Relaxed structures: CoNi3Si4

Biaxial strain was applied to CoNi3Si4 in the (010) plane. Positive strain is tensile. Indices refer to the conventional cell of the ordered crystal (Pm). The atoms and the rest of the lattice relaxed, so that the only stress is the imposed one.

CoNi3Si4 (Pm), relaxed in PBEsol (VASP):
{"group": "Pm", "cell": {"a": 5.159, "b": 3.221, "c": 5.64, "beta": 90.15}, "sites": [["Co", "1b", 0.4926, 0.5, 0.6901], ["Ni", "1a", 0.0063, 0, 0.1901], ["Ni", "1a", 0.5072, 0, 0.3094], ["Ni", "1b", 0.9909, 0.5, 0.8116], ["Si", "1a", 0.1893, 0, 0.5824], ["Si", "1a", 0.6763, 0, 0.9181], ["Si", "1b", 0.3218, 0.5, 0.0737], ["Si", "1b", 0.8155, 0.5, 0.4246]]}

CoNi3Si4 (Pm), -1.5% biaxial strain in the (010) plane, relaxed in PBEsol (VASP):
{"group": "Pm", "cell": {"a": 5.081, "b": 3.307, "c": 5.554, "beta": 90.15}, "sites": [["Co", "1b", 0.491, 0.5, 0.6896], ["Ni", "1a", 0.0077, 0, 0.1896], ["Ni", "1a", 0.5085, 0, 0.3103], ["Ni", "1b", 0.9896, 0.5, 0.8116], ["Si", "1a", 0.1879, 0, 0.5882], ["Si", "1a", 0.6747, 0, 0.9126], ["Si", "1b", 0.3237, 0.5, 0.0791], ["Si", "1b", 0.817, 0.5, 0.419]]}

CoNi3Si4 (Pm), +1.5% biaxial strain in the (010) plane, relaxed in PBEsol (VASP):
{"group": "Pm", "cell": {"a": 5.235, "b": 3.137, "c": 5.723, "beta": 90.15}, "sites": [["Co", "1b", 0.4938, 0.5, 0.6906], ["Ni", "1a", 0.005, 0, 0.1907], ["Ni", "1a", 0.5062, 0, 0.3085], ["Ni", "1b", 0.9922, 0.5, 0.8115], ["Si", "1a", 0.1906, 0, 0.5772], ["Si", "1a", 0.6779, 0, 0.9229], ["Si", "1b", 0.3199, 0.5, 0.0692], ["Si", "1b", 0.8143, 0.5, 0.4294]]}

CoNi3Si4 (Pm), +3% biaxial strain in the (010) plane, relaxed in PBEsol (VASP):
{"group": "Pm", "cell": {"a": 5.313, "b": 3.062, "c": 5.808, "beta": 90.15}, "sites": [["Co", "1b", 0.4948, 0.5, 0.6912], ["Ni", "1a", 0.0041, 0, 0.1913], ["Ni", "1a", 0.5054, 0, 0.3075], ["Ni", "1b", 0.9932, 0.5, 0.811], ["Si", "1a", 0.1917, 0, 0.5727], ["Si", "1a", 0.6794, 0, 0.9272], ["Si", "1b", 0.3181, 0.5, 0.0653], ["Si", "1b", 0.8133, 0.5, 0.4338]]}

CoNi3Si4 (Pm), +3% biaxial strain in the (010) plane, other dimensions held, relaxed in PBEsol (VASP):
{"group": "Pm", "cell": {"a": 5.313, "b": 3.222, "c": 5.808, "beta": 90.15}, "sites": [["Co", "1b", 0.4952, 0.5, 0.6922], ["Ni", "1a", 0.0033, 0, 0.1926], ["Ni", "1a", 0.5047, 0, 0.307], ["Ni", "1b", 0.9937, 0.5, 0.8095], ["Si", "1a", 0.1931, 0, 0.5789], ["Si", "1a", 0.6789, 0, 0.9215], ["Si", "1b", 0.3188, 0.5, 0.0698], ["Si", "1b", 0.8124, 0.5, 0.4285]]}
